Relaxed structures: Sr2Zn3Ga4Ge

One point defect at a time was put into Sr2Zn3Ga4Ge: Ge-on-Zn antisite (4-fold site); Sr-on-Zn antisite (4-fold site); Ge-on-Zn antisite (5-fold site). The perfect cell has 30 atoms. Its lattice was held, and the atoms relaxed.

Sr2Zn3Ga4Ge (P-4m2), relaxed in r2SCAN:
{"group": "P-4m2", "cell": {"a": 4.359, "c": 10.757}, "sites": [["Ga", "1c", 0.5, 0.5, 0.5], ["Ga", "1d", 0, 0, 0.5], ["Ga", "2g", 0, 0.5, 0.136], ["Ge", "1b", 0.5, 0.5, 0], ["Sr", "2g", 0, 0.5, 0.75], ["Zn", "1a", 0, 0, 0], ["Zn", "2g", 0, 0.5, 0.3689]]}

Sr2Zn3Ga4Ge (P-4m2), relaxed in PBEsol:
{"group": "P-4m2", "cell": {"a": 4.325, "c": 10.674}, "sites": [["Ga", "1c", 0.5, 0.5, 0.5], ["Ga", "1d", 0, 0, 0.5], ["Ga", "2g", 0, 0.5, 0.1363], ["Ge", "1b", 0.5, 0.5, 0], ["Sr", "2g", 0, 0.5, 0.7503], ["Zn", "1a", 0, 0, 0], ["Zn", "2g", 0, 0.5, 0.3686]]}

A neutral Ge-on-Zn antisite (4-fold site) in Sr2Zn3Ga4Ge (P-4m2), 30-atom cell, relaxed in r2SCAN:
{"group": "C222", "cell": {"a": 6.164, "b": 18.492, "c": 10.757}, "sites": [["Ga", "2c", 0, 0.5, 0.5], ["Ga", "2d", 0, 0, 0.5], ["Ga", "4h", 0, 0.165, 0.5], ["Ga", "4h", 0, 0.3357, 0.5], ["Ga", "4k", 0.25, 0.25, 0.1418], ["Ga", "8l", 0.2462, 0.4131, 0.8671], ["Ge", "2a", 0, 0, 0], ["Ge", "2b", 0, 0.5, 0], ["Ge", "4g", 0, 0.1727, 0], ["Sr", "4k", 0.25, 0.25, 0.7445], ["Sr", "8l", 0.2498, 0.4174, 0.2488], ["Zn", "4g", 0, 0.3285, 0], ["Zn", "4k", 0.25, 0.25, 0.3732], ["Zn", "8l", 0.2488, 0.0825, 0.633]]}

A neutral Ge-on-Zn antisite (4-fold site) in Sr2Zn3Ga4Ge (P-4m2), 30-atom cell, relaxed in PBEsol:
{"group": "C222", "cell": {"a": 6.117, "b": 18.351, "c": 10.674}, "sites": [["Ga", "2c", 0, 0.5, 0.5], ["Ga", "2d", 0, 0, 0.5], ["Ga", "4h", 0, 0.165, 0.5], ["Ga", "4h", 0, 0.3356, 0.5], ["Ga", "4k", 0.25, 0.25, 0.1424], ["Ga", "8l", 0.2446, 0.4128, 0.8659], ["Ge", "2a", 0, 0, 0], ["Ge", "2b", 0, 0.5, 0], ["Ge", "4g", 0, 0.1718, 0], ["Sr", "4k", 0.25, 0.25, 0.745], ["Sr", "8l", 0.2497, 0.0827, 0.2487], ["Zn", "4g", 0, 0.3286, 0], ["Zn", "4k", 0.25, 0.25, 0.3731], ["Zn", "8l", 0.249, 0.0825, 0.633]]}

A neutral Sr-on-Zn antisite (4-fold site) in Sr2Zn3Ga4Ge (P-4m2), 30-atom cell, relaxed in r2SCAN:
{"group": "C222", "cell": {"a": 6.164, "b": 18.492, "c": 10.757}, "sites": [["Ga", "2c", 0, 0.5, 0.5], ["Ga", "2d", 0, 0, 0.5], ["Ga", "4h", 0, 0.166, 0.5], ["Ga", "4h", 0, 0.3339, 0.5], ["Ga", "4k", 0.25, 0.25, 0.1439], ["Ga", "8l", 0.2095, 0.4034, 0.8583], ["Ge", "2b", 0, 0.5, 0], ["Ge", "4g", 0, 0.1688, 0], ["Sr", "2a", 0, 0, 0], ["Sr", "4k", 0.25, 0.25, 0.7375], ["Sr", "8l", 0.2493, 0.0867, 0.2648], ["Zn", "4g", 0, 0.3233, 0], ["Zn", "4k", 0.25, 0.25, 0.3745], ["Zn", "8l", 0.2484, 0.0817, 0.6299]]}

A neutral Sr-on-Zn antisite (4-fold site) in Sr2Zn3Ga4Ge (P-4m2), 30-atom cell, relaxed in PBEsol:
{"group": "C222", "cell": {"a": 6.117, "b": 18.351, "c": 10.674}, "sites": [["Ga", "2c", 0, 0.5, 0.5], ["Ga", "2d", 0, 0, 0.5], ["Ga", "4h", 0, 0.1656, 0.5], ["Ga", "4h", 0, 0.3345, 0.5], ["Ga", "4k", 0.25, 0.25, 0.1451], ["Ga", "8l", 0.2096, 0.4035, 0.8585], ["Ge", "2b", 0, 0.5, 0], ["Ge", "4g", 0, 0.1686, 0], ["Sr", "2a", 0, 0, 0], ["Sr", "4k", 0.25, 0.25, 0.7378], ["Sr", "8l", 0.2488, 0.0866, 0.2635], ["Zn", "4g", 0, 0.3225, 0], ["Zn", "4k", 0.25, 0.25, 0.3752], ["Zn", "8l", 0.2482, 0.0815, 0.6307]]}

A neutral Ge-on-Zn antisite (5-fold site) in Sr2Zn3Ga4Ge (P-4m2), 30-atom cell, relaxed in r2SCAN:
30
Lattice="4.3586 4.3586 0 -8.7172 4.3586 0 0 0 10.7574" pbc="T T T"
Ge -2.21 2.166 0
Zn -4.359 4.359 0
Ge -2.179 6.538 -0.001
Ge -6.507 6.551 0
Ga -2.171 4.347 1.454
Ga -6.546 4.371 1.454
Ga 2.179 4.359 1.468
Sr -4.383 2.193 2.682
Sr 0 2.179 2.703
Sr -4.334 6.524 2.682
Zn -6.524 4.353 3.959
Zn -2.193 4.364 3.959
Zn 2.179 4.359 3.966
Ga -0.005 4.404 5.347
Ga -4.353 8.672 5.347
Ga -2.231 2.182 5.354
Ga -4.359 4.359 5.39
Ga -6.486 6.535 5.354
Ga -2.179 6.538 5.388
Zn -4.379 2.198 6.81
Ge 0 2.179 6.798
Zn -4.338 6.519 6.81
Sr -6.537 4.361 8.073
Sr -2.18 4.356 8.073
Sr 2.179 4.359 8.07
Ga -4.372 2.187 9.295
Ga -4.345 6.531 9.295
Ga 0 2.179 9.369
Zn 0.001 4.378 10.754
Zn -4.359 8.697 10.754

A neutral Ge-on-Zn antisite (5-fold site) in Sr2Zn3Ga4Ge (P-4m2), 30-atom cell, relaxed in PBEsol:
30
Lattice="4.3254 4.3254 0 -8.6508 4.3254 0 0 0 10.6739" pbc="T T T"
Ge -2.195 2.15 0.002
Zn -4.325 4.325 0
Ge -6.456 6.501 0.002
Ge -2.163 6.488 0.002
Ga -6.495 4.338 1.444
Ga -2.155 4.313 1.444
Ga 2.163 4.325 1.461
Sr -4.349 2.176 2.656
Sr 0 2.163 2.679
Sr -4.302 6.475 2.656
Zn -6.474 4.319 3.922
Zn -2.177 4.331 3.922
Zn 2.163 4.325 3.934
Ga -2.214 2.168 5.311
Ga -4.325 4.325 5.346
Ga -0.009 4.37 5.305
Ga -6.437 6.483 5.311
Ga -2.163 6.488 5.344
Ga -4.317 8.606 5.305
Zn -4.345 2.18 6.76
Ge 0 2.163 6.75
Zn -4.306 6.471 6.76
Sr -6.489 4.331 8.015
Sr -2.162 4.32 8.015
Sr 2.163 4.325 8.007
Ga -4.34 2.171 9.22
Ga -4.311 6.48 9.22
Ga 0 2.163 9.298
Zn 0.002 4.345 10.672
Zn -4.327 8.631 10.672
